Relaxed structures: ZrCr2Al4

One point defect at a time was put into ZrCr2Al4: Cr-on-Al antisite; Zr-on-Al antisite; Al-on-Cr antisite. The perfect cell has 28 atoms. Its lattice was held, and the atoms relaxed.

A neutral Cr-on-Al antisite in ZrCr2Al4 (I4/mmm), 28-atom cell, relaxed in r2SCAN:
{"group": "Imm2", "cell": {"a": 9.129, "b": 9.993, "c": 9.129}, "sites": [["Al", "2a", 0, 0, 0.2925], ["Al", "2b", 0, 0.5, 0.3055], ["Al", "2b", 0, 0.5, 0.6976], ["Al", "4c", 0.1905, 0, 0.5], ["Al", "4c", 0.1973, 0.5, 0.5013], ["Al", "4d", 0, 0.2496, 0.8028], ["Al", "4d", 0, 0.251, 0.1981], ["Al", "8e", 0.1979, 0.251, 0.0002], ["Cr", "2a", 0, 0, 0.7068], ["Cr", "8e", 0.2436, 0.1198, 0.7484], ["Cr", "8e", 0.2491, 0.3766, 0.7509], ["Zr", "2a", 0, 0, 0.9864], ["Zr", "2b", 0, 0.5, 0.0006], ["Zr", "4d", 0, 0.2438, 0.504]]}

A neutral Cr-on-Al antisite in ZrCr2Al4 (I4/mmm), 28-atom cell, relaxed in PBEsol:
{"group": "Imm2", "cell": {"a": 9.098, "b": 9.958, "c": 9.098}, "sites": [["Al", "2a", 0, 0, 0.2909], ["Al", "2b", 0, 0.5, 0.3051], ["Al", "2b", 0, 0.5, 0.6991], ["Al", "4c", 0.1909, 0, 0.4997], ["Al", "4c", 0.1977, 0.5, 0.5019], ["Al", "4d", 0, 0.2485, 0.802], ["Al", "4d", 0, 0.2513, 0.1991], ["Al", "8e", 0.1982, 0.251, 0.0003], ["Cr", "2a", 0, 0, 0.7052], ["Cr", "8e", 0.2434, 0.1198, 0.7487], ["Cr", "8e", 0.249, 0.376, 0.7511], ["Zr", "2a", 0, 0, 0.9844], ["Zr", "2b", 0, 0.5, 0.0011], ["Zr", "4d", 0, 0.243, 0.5042]]}

A neutral Zr-on-Al antisite in ZrCr2Al4 (I4/mmm), 28-atom cell, relaxed in r2SCAN:
{"group": "Imm2", "cell": {"a": 9.129, "b": 9.993, "c": 9.129}, "sites": [["Al", "2a", 0, 0, 0.3117], ["Al", "2b", 0, 0.5, 0.3039], ["Al", "2b", 0, 0.5, 0.6918], ["Al", "4c", 0.1991, 0.5, 0.4965], ["Al", "4c", 0.2025, 0, 0.498], ["Al", "4d", 0, 0.2493, 0.1971], ["Al", "4d", 0, 0.2619, 0.8037], ["Al", "8e", 0.1965, 0.249, 0.9981], ["Cr", "8e", 0.244, 0.3733, 0.246], ["Cr", "8e", 0.2476, 0.1233, 0.2474], ["Zr", "2a", 0, 0, 0.0171], ["Zr", "2a", 0, 0, 0.7156], ["Zr", "2b", 0, 0.5, 0.0001], ["Zr", "4d", 0, 0.2487, 0.5016]]}

A neutral Zr-on-Al antisite in ZrCr2Al4 (I4/mmm), 28-atom cell, relaxed in PBEsol:
{"group": "Imm2", "cell": {"a": 9.098, "b": 9.958, "c": 9.098}, "sites": [["Al", "2a", 0, 0, 0.3104], ["Al", "2b", 0, 0.5, 0.3028], ["Al", "2b", 0, 0.5, 0.6927], ["Al", "4c", 0.1992, 0.5, 0.4967], ["Al", "4c", 0.2027, 0, 0.4983], ["Al", "4d", 0, 0.2492, 0.1976], ["Al", "4d", 0, 0.2612, 0.8031], ["Al", "8e", 0.1973, 0.2491, 0.9982], ["Cr", "8e", 0.2449, 0.3733, 0.2462], ["Cr", "8e", 0.2476, 0.1234, 0.2476], ["Zr", "2a", 0, 0, 0.0163], ["Zr", "2a", 0, 0, 0.7158], ["Zr", "2b", 0, 0.5, 0.9996], ["Zr", "4d", 0, 0.2482, 0.5017]]}

A neutral Al-on-Cr antisite in ZrCr2Al4 (I4/mmm), 28-atom cell, relaxed in r2SCAN:
{"group": "I-42m", "cell": {"a": 9.129, "c": 9.993}, "sites": [["Al", "2a", 0, 0, 0], ["Al", "16j", 0.0506, 0.2488, 0.6248], ["Al", "16j", 0.0554, 0.255, 0.1289], ["Cr", "2b", 0, 0, 0.5], ["Cr", "4c", 0, 0.5, 0], ["Cr", "4d", 0, 0.5, 0.25], ["Cr", "4e", 0, 0, 0.2505], ["Zr", "8i", 0.2488, 0.2488, 0.8743]]}

A neutral Al-on-Cr antisite in ZrCr2Al4 (I4/mmm), 28-atom cell, relaxed in PBEsol:
{"group": "I-42m", "cell": {"a": 9.098, "c": 9.958}, "sites": [["Al", "2a", 0, 0, 0], ["Al", "16j", 0.0501, 0.2487, 0.6248], ["Al", "16j", 0.0548, 0.2551, 0.1288], ["Cr", "2b", 0, 0, 0.5], ["Cr", "4c", 0, 0.5, 0], ["Cr", "4d", 0, 0.5, 0.25], ["Cr", "4e", 0, 0, 0.2502], ["Zr", "8i", 0.249, 0.249, 0.874]]}
